Computed properties of FeNiGe2 (P6/mmm)

This crystal was built from FeGe (P6/mmm) by making a 1 + 1 superlattice of Fe and Ni (0001) planes.

How was it computed?
We optimised the atoms and lattice with plane-wave PBEsol in GPAW, keeping the symmetry. For comparison we relaxed it with the machine-learned potential PET-OMat-S and r2SCAN (VASP).

Computing times, on virtual CPUs of a shared Intel Xeon server
Method | k-points | One run
PBEsol (GPAW) | 7×7×4 | 5.4 min on 8 CPUs
r2SCAN (VASP) | 7×7×4 | not given
PET-OMat-S | n/a | under 1 s on 1 CPU
One run is the wall time to compute the 12-atom cell from scratch, at fixed geometry with those k-points, plus any analysis of its bands, orbitals and charges, which differs between methods.

The density of states is a broadened average over interpolated bands, and can be 20% or more from the value at the Fermi level itself. The spins were started parallel, and another order may lie lower.

Where are the atoms?
The crystal is hexagonal, P6/mmm (No. 191), with a = 4.926 Å, c = 7.901 Å. Its sites are Ni 3f (0, 1/2, 0); Fe 3g (0, 1/2, 1/2); Ge 1a (0, 0, 0), 1b (0, 0, 1/2), 4h (1/3, 2/3, 0.250).

What is known of its stability?
At 0 K, PET-OMat-S finds no imaginary vibration in a supercell of 48 atoms.

What does the calculation predict?
Property | PBEsol | PET-OMat-S | r2SCAN
Formation energy (eV/atom) | −0.240 | −0.177 | n/a
Spin moment per atom (μB) | 0.32 | n/a | 0.60
Volume per atom (Å³) | 13.83 | 14.36 | n/a
Bulk modulus (GPa) | n/a | 130 | n/a
Density of states within 0.4 eV of E_F (states/eV per atom) | 0.76 | n/a | 0.52

It has no band gap in PBEsol, and the states at the Fermi level are mainly Fe d and Ni d.